Relaxed structures: Pt2Al3

In Pt2Al3, one Al atom in 18 (11-fold site) was replaced by Ga, Ge or In. All runs used one cell of 30 atoms, in which the atoms and the lattice relaxed.

Ga substituting for Al (11-fold site) in Pt2Al3 (P-3m1), 1 in 18, relaxed in r2SCAN (VASP):
{"group": "P31m", "cell": {"a": 7.286, "c": 10.398}, "sites": [["Al", "1a", 0, 0, 0.1769], ["Al", "2b", "1/3", "2/3", 0.1762], ["Al", "2b", "1/3", "2/3", 0.6763], ["Al", "3c", 0, 0.3336, 0.3234], ["Al", "3c", 0, 0.334, 0.8234], ["Al", "3c", 0, 0.6664, 0.0006], ["Al", "3c", 0, 0.6666, 0.4994], ["Ga", "1a", 0, 0, 0.6783], ["Pt", "1a", 0, 0, "5/12"], ["Pt", "1a", 0, 0, 0.9196], ["Pt", "2b", "1/3", "2/3", 0.416], ["Pt", "2b", "1/3", "2/3", 0.9166], ["Pt", "3c", 0, 0.3335, 0.0833], ["Pt", "3c", 0, 0.336, 0.5827]]}

Ga substituting for Al (11-fold site) in Pt2Al3 (P-3m1), 1 in 18, relaxed in PBEsol (Quantum ESPRESSO):
{"group": "P31m", "cell": {"a": 7.275, "c": 10.382}, "sites": [["Al", "1a", 0, 0, 0.1772], ["Al", "2b", "1/3", "2/3", 0.1766], ["Al", "2b", "1/3", "2/3", 0.6767], ["Al", "3c", 0, 0.3333, 0.4995], ["Al", "3c", 0, 0.3336, 0.0006], ["Al", "3c", 0, 0.6662, 0.8231], ["Al", "3c", 0, 0.6665, 0.3231], ["Ga", "1a", 0, 0, 0.6786], ["Pt", "1a", 0, 0, 0.4177], ["Pt", "1a", 0, 0, 0.9203], ["Pt", "2b", "1/3", "2/3", 0.4171], ["Pt", "2b", "1/3", "2/3", 0.9176], ["Pt", "3c", 0, 0.6642, 0.5817], ["Pt", "3c", 0, 0.6665, 0.0822]]}

Ge substituting for Al (11-fold site) in Pt2Al3 (P-3m1), 1 in 18, relaxed in r2SCAN (VASP):
{"group": "P31m", "cell": {"a": 7.294, "c": 10.381}, "sites": [["Al", "1a", 0, 0, 0.8246], ["Al", "2b", "1/3", "2/3", 0.324], ["Al", "2b", "1/3", "2/3", 0.8239], ["Al", "3c", 0, 0.3331, 0.6769], ["Al", "3c", 0, 0.3388, 0.175], ["Al", "3c", 0, 0.6635, 0.5032], ["Al", "3c", 0, 0.6669, 0.9978], ["Ge", "1a", 0, 0, 0.3215], ["Pt", "1a", 0, 0, 0.0823], ["Pt", "1a", 0, 0, 0.5855], ["Pt", "2b", "1/3", "2/3", 0.0835], ["Pt", "2b", "1/3", "2/3", 0.583], ["Pt", "3c", 0, 0.3304, 0.4161], ["Pt", "3c", 0, 0.3332, 0.9168]]}

Ge substituting for Al (11-fold site) in Pt2Al3 (P-3m1), 1 in 18, relaxed in PBEsol (Quantum ESPRESSO):
{"group": "P31m", "cell": {"a": 7.284, "c": 10.367}, "sites": [["Al", "1a", 0, 0, 0.1757], ["Al", "2b", "1/3", "2/3", 0.1765], ["Al", "2b", "1/3", "2/3", 0.6764], ["Al", "3c", 0, 0.3331, 0.0021], ["Al", "3c", 0, 0.3363, 0.497], ["Al", "3c", 0, 0.6614, 0.8246], ["Al", "3c", 0, 0.6669, 0.3228], ["Ge", "1a", 0, 0, 0.6785], ["Pt", "1a", 0, 0, 0.4156], ["Pt", "1a", 0, 0, 0.9185], ["Pt", "2b", "1/3", "2/3", 0.418], ["Pt", "2b", "1/3", "2/3", 0.9177], ["Pt", "3c", 0, 0.6668, 0.0822], ["Pt", "3c", 0, 0.6696, 0.5829]]}

In substituting for Al (11-fold site) in Pt2Al3 (P-3m1), 1 in 18, relaxed in r2SCAN (VASP):
{"group": "P31m", "cell": {"a": 7.311, "c": 10.467}, "sites": [["Al", "1a", 0, 0, 0.1775], ["Al", "2b", "1/3", "2/3", 0.1762], ["Al", "2b", "1/3", "2/3", 0.6761], ["Al", "3c", 0, 0.3307, 0.4941], ["Al", "3c", 0, 0.3333, 0.0023], ["Al", "3c", 0, 0.6587, 0.8254], ["Al", "3c", 0, 0.6646, 0.3229], ["In", "1a", 0, 0, 0.6807], ["Pt", "1a", 0, 0, 0.4131], ["Pt", "1a", 0, 0, 0.9304], ["Pt", "2b", "1/3", "2/3", 0.4147], ["Pt", "2b", "1/3", "2/3", 0.9169], ["Pt", "3c", 0, 0.6536, 0.5812], ["Pt", "3c", 0, 0.6639, 0.0843]]}

In substituting for Al (11-fold site) in Pt2Al3 (P-3m1), 1 in 18, relaxed in PBEsol (Quantum ESPRESSO):
{"group": "P31m", "cell": {"a": 7.298, "c": 10.448}, "sites": [["Al", "1a", 0, 0, 0.8222], ["Al", "2b", "1/3", "2/3", 0.3236], ["Al", "2b", "1/3", "2/3", 0.8234], ["Al", "3c", 0, 0.3305, 0.5054], ["Al", "3c", 0, 0.3334, 0.9978], ["Al", "3c", 0, 0.6594, 0.1751], ["Al", "3c", 0, 0.6646, 0.6774], ["In", "1a", 0, 0, 0.3191], ["Pt", "1a", 0, 0, 0.0694], ["Pt", "1a", 0, 0, 0.5858], ["Pt", "2b", "1/3", "2/3", 0.0821], ["Pt", "2b", "1/3", "2/3", 0.5841], ["Pt", "3c", 0, 0.6545, 0.4198], ["Pt", "3c", 0, 0.6641, 0.9168]]}
